Relaxed structures: Ga6AlAs7

One point defect at a time was put into Ga6AlAs7: Ga vacancy (site 3 of 3); Ga-on-As antisite (site 3 of 4). The perfect cell has 28 atoms. Its lattice was held, and the atoms relaxed.

A neutral Ga vacancy (site 3 of 3) in Ga6AlAs7 (Imm2), 28-atom cell, relaxed in r2SCAN:
27
Lattice="-4.0109 0 5.6674 -4.0109 0 -5.6674 2.0055 -14.0247 2.8337" pbc="T T T"
As -4.01 0.001 -4.255
Ga -2.003 -11.999 -2.829
As -1.997 -9.982 -1.42
As -6.023 -2.021 -1.425
As -2 -2.039 -1.422
As -2.051 -6.015 -1.341
Ga 0.001 -9.991 0.011
Ga -4.01 -9.887 0.022
Ga 0 -6.01 0.021
Ga -4.013 -2.136 0.02
Ga -0.001 -2.032 0.006
As -4.008 -7.771 1.307
As -4.013 -4.249 1.311
As -4.014 -11.971 1.398
As 0.002 -12.021 1.412
As -4.014 -0.047 1.398
As 0.003 -8.005 1.458
As 0 -4.015 1.459
Ga -2.01 -12.025 2.834
Ga -5.959 -7.953 2.825
Ga -2.057 -7.959 2.825
Ga -5.965 -4.07 2.83
Ga -2.061 -4.064 2.826
Al -6.015 -0.02 2.832
As -2.011 -9.999 4.246
As -1.958 -6.012 4.326
Al -0.004 -14.018 5.661

A neutral Ga vacancy (site 3 of 3) in Ga6AlAs7 (Imm2), 28-atom cell, relaxed in PBEsol:
27
Lattice="-4.0057 0 5.6579 -4.0057 0 -5.6579 2.0029 -14.0129 2.8289" pbc="T T T"
Ga -2 -11.972 -2.825
As -2.001 -14.01 -1.431
As -1.99 -9.935 -1.433
As -1.992 -2.079 -1.432
As -6.018 -2.048 -1.437
As -2.179 -6.01 -1.236
Ga 0.002 -9.964 0.016
Ga -4.005 -9.803 0.014
Ga -4.006 -2.209 0.011
Ga 0.001 -2.049 0.01
As -4.004 -7.62 1.288
As -4.007 -4.387 1.294
As 0.003 -12.01 1.401
As -4.007 -11.916 1.383
As 0.002 -7.968 1.446
As 0 -4.041 1.448
As -4.007 -0.09 1.379
Ga -2.004 -12.023 2.833
Ga -5.96 -7.878 2.83
Ga -2.049 -7.892 2.83
Ga -5.964 -4.136 2.835
Ga -2.049 -4.121 2.833
Al -6.006 -0.037 2.827
As -2.012 -9.964 4.222
As -1.836 -6.008 4.416
Ga -4.009 -6.004 5.601
Al -0.002 -13.999 5.656

A neutral Ga-on-As antisite (site 3 of 4) in Ga6AlAs7 (Imm2), 28-atom cell, relaxed in r2SCAN:
28
Lattice="-4.0109 0 5.6674 -4.0109 0 -5.6674 2.0055 -14.0247 2.8337" pbc="T T T"
As -4.011 -0.019 -4.248
Ga -2.004 -8.047 -2.768
Ga -2.004 -3.978 -2.764
Ga -2.006 -6.014 -1.465
As -2.005 -10.077 -1.418
As -6.017 -2.008 -1.419
As -2.005 -1.943 -1.419
Ga -4.009 -10.028 -0.005
Ga -4.027 -6.009 0.024
Ga 0.015 -6.009 0.021
Ga -4.009 -1.994 -0.006
As -4.012 -12.029 1.415
As 0 -12.004 1.418
As -4.027 -8.026 1.415
As 0.018 -8.019 1.418
As -4.027 -3.993 1.417
As 0.018 -4.002 1.42
Ga -6.017 -12.056 2.825
Ga -2.006 -12.011 2.829
Ga -2.005 -8.022 2.809
Ga -2.005 -4.002 2.811
Al -2.006 -0.006 2.825
As -2.006 -14.014 4.25
As -2.006 -6.012 4.228
As -2.006 -10.012 4.251
Al -4.011 -13.989 5.653
Ga -4.013 -10.013 5.661
Ga -4.013 -2.01 5.658

A neutral Ga-on-As antisite (site 3 of 4) in Ga6AlAs7 (Imm2), 28-atom cell, relaxed in PBEsol:
28
Lattice="-4.0057 0 5.6579 -4.0057 0 -5.6579 2.0029 -14.0129 2.8289" pbc="T T T"
As -4.006 -0.022 -4.243
Ga -2.001 -8.04 -2.761
Ga -2.001 -3.974 -2.757
Ga -2.004 -6.009 -1.458
As -2.002 -10.07 -1.415
As -6.009 -2.012 -1.416
As -2.003 -1.942 -1.415
Ga -4.004 -10.017 -0.004
Ga -4.019 -6.003 0.018
Ga 0.011 -6.004 0.015
Ga -4.004 -1.994 -0.005
As -4.007 -12.016 1.415
As 0 -11.988 1.418
As -4.025 -8.016 1.413
As 0.021 -8.008 1.416
As -4.025 -3.992 1.415
As 0.022 -4.002 1.419
Ga -6.009 -12.049 2.821
Ga -2.004 -11.999 2.825
Ga -2.003 -8.014 2.801
Ga -2.003 -4.001 2.803
Al -2.004 -0.007 2.823
As -2.003 -14.002 4.239
As -2.003 -10.002 4.245
As -2.004 -6.008 4.22
Al -4.006 -13.974 5.644
Ga -4.008 -2.013 5.65
Ga -4.008 -10.001 5.652
